Relaxed structures: NiPt

In NiPt, every Ni atom was replaced by Fe, Co or Cu. Each began in the structure of NiPt, and the atoms and the lattice relaxed within its symmetry.

CuPt (P-6m2), held on the lattice of NiPt, relaxed in PBEsol (VASP):
{"group": "P-6m2", "cell": {"a": 2.685, "c": 4.183}, "sites": [["Cu", "1a", 0, 0, 0], ["Pt", "1d", "1/3", "2/3", 0.5]]}
